Relaxed structures: MgY2CoO6

Films of MgY2CoO6 with (11-20) faces were cut to different thicknesses. Each has the bulk's composition, and bare surfaces. The in-plane lattice was held at the bulk's, and all atoms relaxed.

MgY2CoO6 (R-3), spin-polarized, relaxed in PBEsol:
{"group": "R-3", "cell": {"a": 5.391, "c": 12.524}, "sites": [["Co", "3b", 0, 0, 0.5], ["Mg", "3a", 0, 0, 0], ["O", "18f", 0.0215, 0.4225, 0.2504], ["Y", "6c", 0, 0, 0.2588]]}

The (11-20) surface of MgY2CoO6 (R-3), 5.4 Å film, spin-polarized, relaxed in r2SCAN:
20
Lattice="5.232 0.0165 0 -0.3523 7.5063 0 0 0 18.0892" pbc="T T F"
O 3.756 7.312 6.581
O 0.404 3.793 6.902
O 2.571 1.806 7.163
Y 4.856 1.858 7.52
Co 2.703 0.013 7.579
Mg 2.137 3.656 7.818
Y 4.796 5.573 7.782
O 2.462 5.635 8.032
O 1.043 0.08 8.287
O 3.88 3.385 8.876
O 3.792 0.393 9.213
O 1.397 3.681 9.802
O 4.858 5.649 10.057
Mg 0.303 0.105 10.272
Y 2.523 5.711 10.307
Co 4.969 3.764 10.511
Y 2.816 1.92 10.569
O 5.101 1.972 10.926
O 1.684 7.475 11.188
O 3.564 3.972 11.508

The (11-20) surface of MgY2CoO6 (R-3), 5.4 Å film, spin-polarized, relaxed in PBEsol:
20
Lattice="5.2072 -0.0001 0 -0.3743 7.4859 0 0 0 18.0892" pbc="T T F"
O 3.803 7.304 6.622
O 0.388 3.784 6.884
O 2.571 1.762 7.197
Y 4.88 1.809 7.522
Co 2.732 0.009 7.655
Mg 2.126 3.649 7.785
Y 4.783 5.573 7.773
O 2.457 5.63 8.024
O 1.046 0.074 8.344
O 3.853 3.349 8.84
O 3.771 0.394 9.249
O 1.37 3.669 9.745
O 4.792 5.599 10.065
Mg 0.29 0.094 10.304
Y 2.466 5.655 10.316
Co 4.892 3.734 10.434
Y 2.743 1.934 10.568
O 5.053 1.981 10.892
O 1.654 7.445 11.206
O 3.446 3.924 11.468

The (11-20) surface of MgY2CoO6 (R-3), 8.1 Å film, spin-polarized, relaxed in r2SCAN:
30
Lattice="5.232 0.0165 0 -0.3523 7.5063 0 0 0 20.7849" pbc="T T F"
O 3.755 7.375 6.667
O 0.297 3.791 6.752
O 2.621 1.828 7.198
Co 2.663 0.034 7.621
Y 4.901 1.915 7.601
Mg 2.099 3.673 7.595
Y 4.768 5.585 7.714
O 2.403 5.609 7.935
O 0.999 0.112 8.316
O 3.916 3.409 8.958
O 3.557 0.232 9.384
O 1.315 3.378 9.387
O -0.148 5.57 9.89
Y 2.224 5.564 10.251
Mg 0 0 10.392
Co -0.176 3.753 10.392
Y 2.656 1.958 10.534
O 5.027 1.953 10.895
O 3.565 4.145 11.398
O 1.323 7.291 11.401
O 0.964 4.114 11.827
O 3.88 7.41 12.469
O 2.477 1.914 12.85
Y 0.112 1.937 13.071
Mg 2.78 3.849 13.19
Y -0.022 5.608 13.184
Co 2.217 7.489 13.164
O 2.259 5.695 13.587
O 4.583 3.732 14.033
O 1.125 0.147 14.118

The (11-20) surface of MgY2CoO6 (R-3), 8.1 Å film, spin-polarized, relaxed in PBEsol:
30
Lattice="5.2072 -0.0001 0 -0.3743 7.4859 0 0 0 20.7849" pbc="T T F"
O 3.796 7.378 6.708
O 0.31 3.784 6.763
O 2.594 1.777 7.233
Y 4.921 1.878 7.621
Mg 2.119 3.665 7.594
Co 2.688 0.031 7.694
Y 4.774 5.589 7.703
O 2.386 5.618 7.925
O 0.99 0.111 8.395
O 3.873 3.343 8.951
O 3.531 0.256 9.409
O 1.323 3.415 9.394
O -0.224 5.538 9.89
Y 2.207 5.502 10.247
Mg 0 0 10.392
Co -0.187 3.743 10.392
Y 2.626 1.984 10.538
O 5.057 1.948 10.894
O 3.51 4.071 11.391
O 1.302 7.23 11.376
O 0.96 4.143 11.834
O 3.842 7.375 12.39
O 2.447 1.868 12.86
Y 0.059 1.896 13.082
Co 2.144 7.454 13.091
Mg 2.713 3.821 13.191
Y -0.088 5.607 13.164
O 2.239 5.709 13.552
O 4.523 3.701 14.021
O 1.036 0.108 14.076

The (11-20) surface of MgY2CoO6 (R-3), 10.8 Å film, spin-polarized, relaxed in r2SCAN:
40
Lattice="5.232 0.0165 0 -0.3523 7.5063 0 0 0 23.4806" pbc="T T F"
O 3.737 7.367 6.647
O 0.295 3.77 6.766
O 2.602 1.826 7.247
Co 2.649 0.008 7.602
Y 4.883 1.892 7.601
Mg 2.086 3.677 7.618
Y 4.763 5.566 7.733
O 2.4 5.606 7.929
O 0.987 0.097 8.324
O 3.927 3.426 8.948
O 3.544 0.2 9.341
O 1.325 3.466 9.445
O -0.145 5.557 9.908
Y 2.279 5.6 10.282
Y 2.647 1.947 10.447
Co 5.037 3.764 10.414
Mg 4.879 7.494 10.373
O 5.044 1.929 10.813
O 3.478 4.086 11.394
O 1.302 7.22 11.504
O 0.786 4.047 11.977
O 3.842 7.199 12.086
O 2.628 1.849 12.668
Y 5.025 1.831 13.033
Co 2.635 0.014 13.066
Mg 2.44 3.79 13.108
Y -0.192 5.668 13.198
O 2.232 5.71 13.573
O 1.115 0.295 14.036
O 4.128 3.578 14.139
O 3.745 0.352 14.532
O 1.453 3.664 15.157
O 4.92 5.678 15.552
Y 2.557 5.718 15.748
Mg 0.354 0.084 15.862
Y 2.789 1.886 15.88
Co 5.023 3.77 15.879
O 5.07 1.952 16.234
O 1.793 7.498 16.714
O 3.583 3.918 16.833

The (11-20) surface of MgY2CoO6 (R-3), 10.8 Å film, spin-polarized, relaxed in PBEsol:
40
Lattice="5.2072 -0.0001 0 -0.3743 7.4859 0 0 0 23.4806" pbc="T T F"
O 3.795 7.367 6.716
O 0.315 3.764 6.763
O 2.576 1.765 7.271
Y 4.918 1.864 7.618
Mg 2.112 3.665 7.614
Co 2.679 0.01 7.696
Y 4.772 5.564 7.715
O 2.365 5.615 7.917
O 0.985 0.11 8.439
O 3.865 3.356 8.921
O 3.511 0.198 9.404
O 1.303 3.471 9.427
O -0.227 5.518 9.895
Y 2.223 5.538 10.287
Y 2.603 1.964 10.439
Co 4.978 3.731 10.406
Mg -0.354 7.454 10.37
O 5.046 1.92 10.827
O 3.428 4.028 11.378
O 1.256 7.12 11.546
O 0.786 4.109 11.935
O 3.822 7.2 12.102
O 2.577 1.822 12.654
Y 5.02 1.779 13.042
Co 2.646 0.012 13.075
Mg 2.396 3.775 13.111
Y -0.181 5.691 13.194
O 2.269 5.711 13.585
O 1.113 0.271 14.054
O 4.112 3.545 14.076
O 3.758 0.386 14.559
O 1.432 3.632 15.041
O 4.885 5.614 15.564
Co 4.944 3.733 15.784
Y 2.477 5.665 15.765
Mg 0.305 0.077 15.866
Y 2.705 1.879 15.862
O 5.047 1.977 16.21
O 1.728 7.465 16.718
O 3.454 3.862 16.765
